Relaxed structures: FeRu

Films of FeRu with (001) faces were cut to different thicknesses. Each has the bulk's composition, and bare surfaces. The in-plane lattice was held at the bulk's, and all atoms relaxed.

FeRu (Fd-3m), spin-polarized, not the ground state, relaxed in optB88-vdW (SIESTA):
{"group": "Fd-3m", "origin": 2, "cell": {"a": 7.425}, "sites": [["Fe", "16c", 0, 0, 0], ["Ru", "16d", 0, 0, 0.5]]}

The (001) surface of FeRu (Fd-3m), 3.7 Å film, spin-polarized, not the ground state, relaxed in PBEsol (VASP):
8
Lattice="5.1582 0 0 0 5.1582 0 0 0 14.8264" pbc="T T F"
Fe 1.29 1.386 6.558
Ru 3.869 1.351 6.624
Fe 1.29 3.772 6.558
Ru 3.869 3.808 6.624
Ru 0.061 0 8.202
Ru 2.518 0 8.202
Fe 0.096 2.579 8.268
Fe 2.483 2.579 8.268

The (001) surface of FeRu (Fd-3m), 3.7 Å film, spin-polarized, not the ground state, relaxed in optB88-vdW (SIESTA):
8
Lattice="5.2506 0 0 0 5.2506 0 0 0 14.8264" pbc="T T F"
Fe 1.313 1.423 6.541
Fe 1.313 3.827 6.541
Ru 3.938 1.383 6.623
Ru 3.938 3.867 6.623
Ru 0.071 0 8.204
Ru 2.555 0 8.204
Fe 0.111 2.625 8.285
Fe 2.514 2.625 8.285

The (001) surface of FeRu (Fd-3m), 5.5 Å film, spin-polarized, not the ground state, relaxed in PBEsol (VASP):
12
Lattice="5.1582 0 0 0 5.1582 0 0 0 16.6527" pbc="T T F"
Ru 3.869 1.345 6.542
Ru 3.869 3.813 6.542
Fe 1.29 1.386 6.597
Fe 1.29 3.773 6.597
Ru 0 0 8.326
Ru 2.579 0 8.326
Fe 0 2.579 8.326
Fe 2.579 2.579 8.326
Ru 1.29 1.345 10.111
Fe 3.869 1.386 10.056
Ru 1.29 3.813 10.111
Fe 3.869 3.773 10.056

The (001) surface of FeRu (Fd-3m), 5.5 Å film, spin-polarized, not the ground state, relaxed in optB88-vdW (SIESTA):
12
Lattice="5.2506 0 0 0 5.2506 0 0 0 16.6527" pbc="T T F"
Ru 3.938 1.36 6.496
Ru 3.938 3.891 6.496
Fe 1.313 1.42 6.56
Fe 1.313 3.83 6.56
Ru 0 0 8.326
Ru 2.625 0 8.326
Fe 0 2.625 8.326
Fe 2.625 2.625 8.326
Fe 3.938 1.42 10.093
Fe 3.938 3.83 10.093
Ru 1.313 1.36 10.157
Ru 1.313 3.891 10.157

The (001) surface of FeRu (Fd-3m), 7.3 Å film, spin-polarized, not the ground state, relaxed in PBEsol (VASP):
16
Lattice="5.1582 0 0 0 5.1582 0 0 0 18.4791" pbc="T T F"
Fe 1.29 1.406 6.638
Ru 3.869 1.357 6.559
Fe 1.29 3.752 6.638
Ru 3.869 3.801 6.559
Ru 2.594 0 8.298
Ru 5.144 0 8.298
Fe 2.61 2.579 8.351
Fe 5.127 2.579 8.351
Fe 3.869 1.321 10.128
Fe 3.869 3.837 10.128
Ru 1.29 1.304 10.181
Ru 1.29 3.854 10.181
Fe 2.695 0 11.841
Fe 5.042 0 11.841
Ru 2.646 2.579 11.92
Ru 5.091 2.579 11.92

The (001) surface of FeRu (Fd-3m), 7.3 Å film, spin-polarized, not the ground state, relaxed in optB88-vdW (SIESTA):
16
Lattice="5.2506 0 0 0 5.2506 0 0 0 18.4791" pbc="T T F"
Ru 3.938 1.384 6.519
Ru 3.938 3.866 6.519
Fe 1.313 1.444 6.596
Fe 1.313 3.807 6.596
Ru 2.631 0 8.27
Ru 5.245 0 8.27
Fe 2.644 2.625 8.346
Fe 5.232 2.625 8.346
Fe 3.938 1.332 10.133
Fe 3.938 3.919 10.133
Ru 1.313 1.319 10.209
Ru 1.313 3.932 10.209
Fe 2.756 0 11.883
Fe 5.12 0 11.883
Ru 2.697 2.625 11.96
Ru 5.179 2.625 11.96
